Computed properties of LaCuP2 (I-4m2)

This crystal was built from YNiP2 (I-4m2) by replacing Ni by Cu, then replacing Y by La.

Structure relaxed by PBEsol in the program VASP. Also run on that structure: the hybrid HSE06 (our DFT code). Relaxed separately: the machine-learned potential PET-OMat-S and r2SCAN (VASP).

Computing times, on virtual CPUs of a shared AMD EPYC server
Method | k-points | One run
PBEsol (VASP) | 10×10×10 | not given
r2SCAN (VASP) | 10×10×10 | not given
r2SCAN-L (VASP) | 10×10×10 | not given
HSE06 (our DFT code) | 8×8×8 | 1.9 min on 4 CPUs
RPA@r2SCAN (VASP) | n/a | not given
PET-OMat-S | n/a | under 1 s on 1 CPU
One run is the wall time to compute the 4-atom cell from scratch, at fixed geometry with those k-points, plus any analysis of its bands, orbitals and charges, which differs between methods. The RPA's time for a cell covers about twenty starts of its program, on the primitive cell and several k-meshes, which count as one run.

The formation energy's elemental references include orthorhombic P. The Fermi velocity is from interpolated bands, which at times puts it 10 to 20% too low. HSE06 tends to make a metal's bands too wide and its moments too large, so a GGA is often nearer to measurement. The density of states is a broadened average over interpolated bands, and can be 20% or more from the value at the Fermi level itself.

The crystal is tetragonal (I-4m2). Its primitive cell in extended XYZ format, in Å:
4
Lattice="0 -4.0455 0 -4.0455 0 0 2.0227 -2.0227 -4.5581" pbc="T T T"
P -2.023 -2.023 -1.111
P 0 -4.045 -3.447
Cu 0 -2.023 -2.279
La 0 0 0

Formation energy (eV/atom): PBEsol gives −0.917, PET-OMat-S gives −0.889, r2SCAN gives −0.999
Volume per atom (Å³): PBEsol gives 18.65, PET-OMat-S gives 19.46, r2SCAN gives 19.32
Bulk modulus (GPa): PET-OMat-S gives 86
Density of states at E_F (states/eV per atom): PBEsol gives 0.22, HSE06 gives 0.16, r2SCAN gives 0.20
Shear modulus (GPa): PET-OMat-S gives 59
Debye temperature from elasticity (K): PET-OMat-S gives 396
Highest phonon at Γ (cm⁻¹): PET-OMat-S gives 419
Mean Fermi velocity (10⁵ m/s): PBEsol gives 5.0, HSE06 gives 6.2, r2SCAN gives 4.8

It has no band gap in PBEsol. It has none in HSE06 either.

At 0 K, PBEsol in our DFT code finds no imaginary vibration at the zone centre. The RPA's numerical error is about 5 meV per atom in a crystal with a clear gap and 15 in one without, or at times three times that, so it doesn't resolve smaller differences. In RPA@r2SCAN (VASP), at the PBEsol geometry and so with some strain energy, this crystal's formation energy from the elements is −0.889 eV/atom.